Relaxed structures: Sc6In2CN

In Sc6In2CN, one In atom in 8 was replaced by Ga, Cd or Pb. All runs used one cell of 40 atoms, in which the atoms and the lattice relaxed.

Ga substituting for In in Sc6In2CN (Fm-3m), 1 in 8, relaxed in PBE:
{"group": "P-43m", "cell": {"a": 9.001}, "sites": [["C", "4e", 0.2497, 0.2497, 0.7503], ["Ga", "1a", 0, 0, 0], ["In", "1b", 0.5, 0.5, 0.5], ["In", "3c", 0, 0.5, 0.5], ["In", "3d", 0, 0, 0.5], ["N", "4e", 0.2495, 0.2495, 0.2495], ["Sc", "12i", 0.0005, 0.2476, 0.2476], ["Sc", "12i", 0.2495, 0.2495, 0.4993]]}

Cd substituting for In in Sc6In2CN (Fm-3m), 1 in 8, relaxed in PBE:
{"group": "P-43m", "cell": {"a": 9.021}, "sites": [["C", "4e", 0.2502, 0.2502, 0.7498], ["Cd", "1a", 0, 0, 0], ["In", "1b", 0.5, 0.5, 0.5], ["In", "3c", 0, 0.5, 0.5], ["In", "3d", 0, 0, 0.5], ["N", "4e", 0.2499, 0.2499, 0.2499], ["Sc", "12i", 0.0005, 0.249, 0.249], ["Sc", "12i", 0.2499, 0.2499, 0.4993]]}

Pb substituting for In in Sc6In2CN (Fm-3m), 1 in 8, relaxed in PBE:
{"group": "P-43m", "cell": {"a": 9.023}, "sites": [["C", "4e", 0.2498, 0.2498, 0.7502], ["In", "1b", 0.5, 0.5, 0.5], ["In", "3c", 0, 0.5, 0.5], ["In", "3d", 0, 0, 0.5], ["N", "4e", 0.2499, 0.2499, 0.2499], ["Pb", "1a", 0, 0, 0], ["Sc", "12i", 0.0006, 0.2516, 0.2516], ["Sc", "12i", 0.2502, 0.2502, 0.4994]]}
